Trigonal Pb2Hg3S4Se from first principles

Pb2Hg3S4Se was derived from Pb2Cd3S4Se (R3m; itself made from CdS by substitution) by replacing Cd by Hg.

Method
VASP relaxed the cell in r2SCAN, with PBE PAW potentials (S, Se, Hg, Pb_d), a 450 eV cutoff, Gaussian smearing of 0.02 eV. That geometry also served for the hybrid HSE06 (VASP). A copy was also relaxed with PBEsol (VASP).

Computing times, on virtual CPUs of a shared Intel Xeon server
Method | k-points | One run
r2SCAN (VASP) | 7×7×7 | 4.8 min on 8 CPUs
PBEsol (VASP) | 7×7×7 | 3.5 min on 2 CPUs
TM (VASP) | 7×7×7 | 4.3 min on 6 CPUs
HSE06 (VASP) | 4×4×4 | 16 min on 16 CPUs
One run is the wall time to compute the 10-atom cell from scratch, at fixed geometry with those k-points, plus any analysis of its bands, orbitals and charges, which differs between methods.

A machine-learned potential finds that this structure, once disturbed, distorts and gains at least 60 meV per atom. Spin-orbit coupling is left out of the properties listed below, though the crystal holds Hg and Pb. The formation energy's elemental references include the S8 molecule.

Properties
Band gap (eV): r2SCAN gives 0.08, HSE06 gives 0.56, PBEsol gives 0.00
Formation energy (eV/atom): r2SCAN gives −0.292, PBEsol gives −0.218
Volume per atom (Å³): r2SCAN gives 30.29, PBEsol gives 29.47

The r2SCAN gap is so narrow that the bands may be crossed or inverted. mBJ in the program VASP has no result, as it failed a test of convergence.

Stability
At 0 K, the machine-learned potential PET-MAD-S 1.6 finds a vibration that is very soft or unstable.

Structure
data_Pb2Hg3S4Se
_symmetry_space_group_name_H-M 'R3m'
_symmetry_Int_Tables_number 160
_cell_length_a 4.266
_cell_length_b 4.266
_cell_length_c 57.655
_cell_angle_alpha 90
_cell_angle_beta 90
_cell_angle_gamma 120
loop_
_atom_site_label
_atom_site_fract_x
_atom_site_fract_y
_atom_site_fract_z
S1 0 0 0.4553
S2 0 0 0.8471
S3 0 0 0.2387
S4 0 0 0.6478
Se1 0 0 0.0597
Hg1 0 0 0.4096
Hg2 0 0 0.8007
Hg3 0 0 0.1922
Pb1 0 0 0.0042
Pb2 0 0 0.5945